Computed properties of Rh2Mg2Sn (P-3m1)

This crystal was derived from Rh2In2Sn (P-3m1) by replacing In by Mg.

r2SCAN: meta-GGA DFT, gave the structure
HSE06: hybrid DFT, relaxed for itself
PBEsol: plane-wave DFT, relaxed for itself
PET-OMAD-S: machine-learned potential, relaxed for itself

Computing times, on virtual CPUs of a shared AMD EPYC server
Method | k-points | One run
r2SCAN | 10×10×7 | 34 s on 1 CPU
PBEsol | 10×10×7 | 22 s on 1 CPU
r2SCAN+SOC | 10×10×7 | 77 s on 1 CPU
HSE06 | 8×8×6 | 36 s on 4 CPUs
PET-OMAD-S | n/a | under 1 s on 1 CPU
One run is the wall time to compute the 5-atom cell from scratch, at fixed geometry with those k-points, plus any analysis of its bands, orbitals and charges, which differs between methods.

HSE06 tends to make a metal's bands too wide and its moments too large, so a GGA is often nearer to measurement. The density of states is a broadened average over interpolated bands, and can be 20% or more from the value at the Fermi level itself. A review of the runs doubts the density of states from HSE06, as the k-mesh, or the interpolation on it, may be too coarse.

The crystal is trigonal (P-3m1). Its primitive cell in POSCAR format:
Rh2Mg2Sn
1.0
4.4503 0 0
-2.2251 3.8541 0
0 0 5.3518
Rh Mg Sn
2 2 1
Direct
0.3333 0.6667 0.1366
0.6667 0.3333 0.8634
0.3333 0.6667 0.6407
0.6667 0.3333 0.3593
0 0 0

At 0 K, PBEsol finds no imaginary vibration at the zone centre.

Property | r2SCAN | HSE06 | PBEsol | PET-OMAD-S
Formation energy (eV/atom) | −0.460 | −0.585 | −0.430 | −0.436
Volume per atom (Å³) | 18.36 | 18.25 | 18.21 | 18.18
Bulk modulus (GPa) | 106 | 106 | 105 | 100
Density of states at E_F (states/eV per atom) | 0.42 | 0.40 | 0.45 | n/a
Shear modulus (GPa) | 46 | 43 | 45 | 40
Debye temperature from elasticity (K) | 328 | 320 | 326 | 308
Highest phonon at Γ (cm⁻¹) | n/a | n/a | 306 | 304

It has no band gap in r2SCAN, and the states at the Fermi level are mainly Rh d and Sn p. It has none in HSE06 either.